Relaxed structures: Cu2ZnZrSe4

The Cu and Zr atoms of Cu2ZnZrSe4 were arranged in different patterns on the sites that they share. All patterns used one cell of 16 atoms with 6 of these sites, and the atoms and the lattice relaxed.

Cu2ZnZrSe4 (Fmm2), relaxed in r2SCAN (VASP):
{"group": "Fmm2", "cell": {"a": 8.116, "b": 8.123, "c": 11.215}, "sites": [["Cu", "8b", 0.25, 0.25, 0.2498], ["Se", "8c", 0, 0.2424, 0.8682], ["Se", "8d", 0.2428, 0, 0.1319], ["Zn", "4a", 0, 0, 0.0003], ["Zr", "4a", 0, 0, 0.4998]]}

Cu2ZnZrSe4 (Fmm2), relaxed in PBEsol (VASP):
{"group": "Fmm2", "cell": {"a": 8.061, "b": 8.062, "c": 11.105}, "sites": [["Cu", "8b", 0.25, 0.25, 0.25], ["Se", "8c", 0, 0.2422, 0.8669], ["Se", "8d", 0.2422, 0, 0.1331], ["Zn", "4a", 0, 0, 0], ["Zr", "4a", 0, 0, 0.5]]}

Cu2ZnZrSe4 (C2), relaxed in r2SCAN (VASP):
{"group": "C2", "cell": {"a": 8.033, "b": 11.465, "c": 5.679, "beta": 134.98}, "sites": [["Cu", "2a", 0, 0.5005, 0], ["Cu", "2b", 0, 0.2502, 0.5], ["Se", "4c", 0.2373, 0.3789, 0.4946], ["Se", "4c", 0.2418, 0.1212, 0.9794], ["Zn", "2a", 0, 0.9994, 0], ["Zr", "2b", 0, 0.7498, 0.5]]}

Cu2ZnZrSe4 (started in C2), relaxed in PBEsol (VASP):
{"group": "I-4", "cell": {"a": 5.631, "c": 11.387}, "sites": [["Cu", "2b", 0, 0, 0.5], ["Cu", "2c", 0, 0.5, 0.25], ["Se", "8g", 0.2347, 0.2581, 0.3791], ["Zn", "2a", 0, 0, 0], ["Zr", "2d", 0, 0.5, 0.75]]}

Cu2ZnZrSe4 (Aem2), relaxed in PBEsol (VASP):
{"group": "Aem2", "cell": {"a": 7.887, "b": 8.019, "c": 11.396}, "sites": [["Cu", "4a", 0, 0, 0.012], ["Cu", "4c", 0.2533, 0.25, 0.2585], ["Se", "4c", 0.0263, 0.25, 0.1199], ["Se", "4c", 0.4925, 0.25, 0.635], ["Se", "8d", 0.2318, 0.0007, 0.8702], ["Zn", "4c", 0.2097, 0.25, 0.7448], ["Zr", "4b", 0.5, 0, 0.4894]]}

Cu2ZnZrSe4 (Ama2), unstable to distortion according to a learned potential, relaxed in PBEsol (VASP):
{"group": "Ama2", "cell": {"a": 7.892, "b": 8.829, "c": 9.54}, "sites": [["Cu", "4a", 0, 0, 0.4446], ["Cu", "4b", 0.25, 0.2556, 0.2459], ["Se", "4b", 0.25, 0.4768, 0.4164], ["Se", "4b", 0.25, 0.483, 0.8156], ["Se", "8c", 0.0035, 0.2957, 0.1064], ["Zn", "4b", 0.25, 0.1784, 0.7464], ["Zr", "4a", 0, 0, 0.1181]]}
